Relaxed structures: InGa2P3

One point defect at a time was put into InGa2P3: Ga vacancy (site 1 of 2); In-on-Ga antisite (site 2 of 2); In interstitial. The perfect cell has 36 atoms. Its lattice was held, and the atoms relaxed.

InGa2P3 (C2), relaxed in r2SCAN:
{"group": "C2", "cell": {"a": 12.483, "b": 5.601, "c": 7.931, "beta": 108.16}, "sites": [["Ga", "4c", 0.0022, 0.0004, 0.7594], ["Ga", "4c", 0.1642, 0.4974, 0.0774], ["In", "4c", 0.1663, 0.5011, 0.5874], ["P", "2a", 0, 0.744, 0], ["P", "2b", 0, 0.7845, 0.5], ["P", "4c", 0.1566, 0.2538, 0.3156], ["P", "4c", 0.1686, 0.2331, 0.8466]]}

InGa2P3 (C2), relaxed in PBEsol:
{"group": "C2", "cell": {"a": 12.445, "b": 5.581, "c": 7.906, "beta": 108.19}, "sites": [["Ga", "4c", 0.002, 0.0002, 0.7594], ["Ga", "4c", 0.1643, 0.4978, 0.0774], ["In", "4c", 0.1663, 0.501, 0.5875], ["P", "2a", 0, 0.744, 0], ["P", "2b", 0, 0.7842, 0.5], ["P", "4c", 0.1568, 0.2538, 0.3159], ["P", "4c", 0.1685, 0.2332, 0.8465]]}

A neutral Ga vacancy (site 1 of 2) in InGa2P3 (C2), 36-atom cell, relaxed in r2SCAN:
35
Lattice="3.7571 -2.8005 7.5422 -2.4845 5.601 7.5321 -6.2416 -8.4014 -0.0101" pbc="T T T"
Ga -4.38 -5.616 0.583
P -2.485 -4.274 1.159
Ga -0.64 -0.058 1.828
P -5.079 -6.994 2.366
In -3.044 -2.721 3.114
P -1.289 -1.052 3.856
In 0.545 -2.714 4.419
In -5.645 -5.646 4.451
P -3.663 -4.166 5.137
P -3.661 -9.779 5.16
P -3.522 1.291 5.194
Ga -1.858 -5.582 5.719
P 0.012 -4.283 6.361
P -6.241 -1.49 6.363
P -0.089 1.212 6.351
Ga -4.379 -8.384 6.936
Ga -4.315 -2.783 6.943
P -2.481 -7.03 7.527
P -2.48 -1.379 7.518
P -2.48 4.143 7.512
Ga -0.631 -2.773 8.097
Ga -0.63 2.725 8.075
P -4.968 -4.305 8.664
P 1.282 -1.487 8.695
Ga -3.108 -5.604 9.34
Ga -3.106 -0.005 9.336
P -1.323 -4.164 9.904
P -1.323 1.434 9.939
In -5.588 -2.809 10.631
In 0.636 -0.048 10.707
P -3.728 -6.828 11.293
P -3.723 -1.211 11.306
In -1.813 -2.766 11.974
Ga -4.343 -5.608 13.241
Ga -0.558 -0.064 14.429

A neutral Ga vacancy (site 1 of 2) in InGa2P3 (C2), 36-atom cell, relaxed in PBEsol:
35
Lattice="3.7439 -2.7905 7.5157 -2.4787 5.5811 7.5071 -6.2226 -8.3716 -0.0086" pbc="T T T"
Ga -4.37 -5.59 0.586
P -2.476 -4.252 1.16
Ga -0.65 -0.065 1.854
P -5.066 -6.971 2.369
In -3.023 -2.695 3.109
P -1.315 -0.999 3.922
In 0.523 -2.695 4.393
In -5.635 -5.636 4.457
P -3.661 -9.745 5.144
P -3.658 -4.15 5.113
P -3.429 1.226 5.207
Ga -1.851 -5.565 5.689
P 0.018 -4.271 6.331
P -6.222 -1.478 6.341
P -0.165 1.158 6.303
Ga -4.391 -8.343 6.909
Ga -4.287 -2.757 6.918
P -2.447 -1.318 7.405
P -2.487 -7.005 7.497
P -2.48 4.125 7.506
Ga -0.624 2.704 8.036
Ga -0.64 -2.752 8.053
P -4.953 -4.288 8.624
P 1.272 -1.48 8.671
Ga -3.098 -5.584 9.315
Ga -3.089 -0.018 9.279
P -1.317 -4.137 9.866
P -1.32 1.425 9.91
In -5.567 -2.804 10.595
In 0.62 -0.063 10.694
P -3.725 -6.811 11.264
P -3.699 -1.215 11.256
In -1.779 -2.744 11.94
Ga -4.338 -5.591 13.209
Ga -0.55 -0.078 14.363

A neutral In-on-Ga antisite (site 2 of 2) in InGa2P3 (C2), 36-atom cell, relaxed in r2SCAN:
36
Lattice="3.7571 -2.8005 7.5422 -2.4845 5.601 7.5321 -6.2416 -8.4014 -0.0101" pbc="T T T"
Ga -4.386 -5.613 0.596
P -2.504 -4.271 1.158
Ga -0.581 0.007 1.824
P -5.041 -6.98 2.392
In -3.102 -2.809 3.134
P -1.24 -1.211 3.757
In -5.623 -5.594 4.424
In 0.63 -2.794 4.387
P -3.662 -9.778 5.149
P -3.648 -4.193 5.173
Ga -1.853 -5.622 5.701
Ga -1.863 0.013 5.691
P 0.049 -4.372 6.27
P -6.274 -1.495 6.393
P 0.003 1.298 6.372
Ga -4.313 -8.385 6.933
Ga -4.378 -2.816 6.939
P -2.466 -7.021 7.533
P -2.595 -1.357 7.494
P -2.485 4.167 7.533
In -0.62 -2.802 8.118
Ga -0.627 2.784 8.098
P -4.973 -4.308 8.679
P 1.392 -1.41 8.728
Ga -3.141 0.029 9.342
Ga -3.134 -5.626 9.362
P -1.315 1.419 9.88
P -1.36 -4.255 10.022
In -5.571 -2.811 10.632
In 0.649 0.03 10.661
P -3.737 -6.812 11.325
P -3.728 -1.218 11.279
In -1.886 -2.794 12.001
P 0.104 -1.387 12.674
Ga -4.362 -5.592 13.26
Ga -0.561 -0.037 14.474

A neutral In-on-Ga antisite (site 2 of 2) in InGa2P3 (C2), 36-atom cell, relaxed in PBEsol:
36
Lattice="3.7439 -2.7905 7.5157 -2.4787 5.5811 7.5071 -6.2226 -8.3716 -0.0086" pbc="T T T"
Ga -4.372 -5.592 0.596
P -2.497 -4.255 1.156
Ga -0.578 0.005 1.818
P -5.024 -6.955 2.388
In -3.093 -2.799 3.124
P -1.238 -1.21 3.744
In -5.608 -5.575 4.41
In 0.626 -2.784 4.371
P -3.655 -9.742 5.13
P -3.64 -4.178 5.154
Ga -1.851 -5.604 5.683
Ga -1.858 0.011 5.672
P 0.047 -4.355 6.248
P 0.001 1.294 6.35
P -6.257 -1.489 6.373
Ga -4.303 -8.353 6.909
Ga -4.367 -2.804 6.916
P -2.46 -6.997 7.508
P -2.587 -1.353 7.469
P -2.479 4.152 7.508
In -0.619 -2.792 8.09
Ga -0.626 2.776 8.07
P -4.959 -4.292 8.651
P 1.384 -1.405 8.699
Ga -3.126 -5.608 9.33
Ga -3.131 0.028 9.313
P -1.311 1.414 9.849
P -1.356 -4.238 9.989
In -5.555 -2.802 10.596
In 0.645 0.03 10.625
P -3.719 -1.215 11.243
P -3.727 -6.789 11.287
In -1.884 -2.784 11.962
P 0.099 -1.382 12.629
Ga -4.354 -5.573 13.216
Ga -0.563 -0.035 14.426

A neutral In interstitial in InGa2P3 (C2), 36-atom cell, relaxed in r2SCAN:
37
Lattice="3.7571 -2.8005 7.5422 -2.4845 5.601 7.5321 -6.2416 -8.4014 -0.0101" pbc="T T T"
Ga -4.483 -5.689 0.509
P -2.614 -4.384 1.181
Ga -0.672 0.036 1.726
Ga -0.732 -2.712 1.791
P -5.124 -7.01 2.322
In -3.271 -2.799 3.149
P -1.312 -1.183 3.763
In -5.699 -5.622 4.35
In 0.637 -2.753 4.434
P -3.629 -9.767 5.085
P -3.764 -4.215 5.144
Ga -1.962 -5.611 5.655
Ga -1.865 -0.027 5.764
P -0.21 -4.2 6.29
P -6.225 -1.469 6.293
P -0.011 1.284 6.32
Ga -4.353 -8.416 6.859
Ga -4.377 -2.807 6.913
P -2.365 4.272 7.365
P -2.518 -7.05 7.456
P -2.543 -1.431 7.531
Ga -0.546 2.801 8.02
Ga -0.683 -2.778 8.086
P -4.954 -4.279 8.648
P 1.25 -1.506 8.574
Ga -3.113 -5.612 9.237
Ga -3.168 -0.067 9.344
P -1.374 -4.166 9.835
P -1.304 1.396 9.864
In 0.72 -0.027 10.533
In -5.619 -2.791 10.571
P -3.72 -6.799 11.169
P -3.771 -1.223 11.291
In -1.894 -2.795 11.882
P 0.16 -1.487 12.494
Ga -4.261 -5.543 13.071
In -0.685 0.001 14.285

A neutral In interstitial in InGa2P3 (C2), 36-atom cell, relaxed in PBEsol:
37
Lattice="3.7439 -2.7905 7.5157 -2.4787 5.5811 7.5071 -6.2226 -8.3716 -0.0086" pbc="T T T"
Ga -4.47 -5.659 0.504
P -2.601 -4.361 1.18
Ga -0.66 0.041 1.721
Ga -0.708 -2.734 1.798
P -5.105 -6.973 2.318
In -3.262 -2.788 3.143
P -1.301 -1.184 3.742
In -5.687 -5.597 4.338
In 0.644 -2.75 4.419
P -3.621 -9.723 5.066
P -3.76 -4.198 5.128
Ga -1.962 -5.59 5.63
Ga -1.871 -0.029 5.74
P -0.216 -4.183 6.267
P -6.21 -1.461 6.274
P -0.023 1.284 6.294
Ga -4.348 -8.376 6.835
Ga -4.372 -2.796 6.893
P -2.374 4.258 7.346
P -2.513 -7.023 7.424
P -2.54 -1.43 7.504
Ga -0.559 2.785 8.003
Ga -0.682 -2.763 8.061
P 1.247 -1.501 8.538
P -4.949 -4.267 8.618
Ga -3.107 -5.59 9.199
Ga -3.147 -0.064 9.314
P -1.372 -4.151 9.802
P -1.268 1.366 9.846
In -5.609 -2.779 10.529
In 0.747 -0.044 10.508
P -3.708 -6.765 11.133
P -3.767 -1.22 11.245
In -1.904 -2.787 11.839
P 0.144 -1.487 12.451
Ga -4.259 -5.517 13.031
In -0.693 0.004 14.237
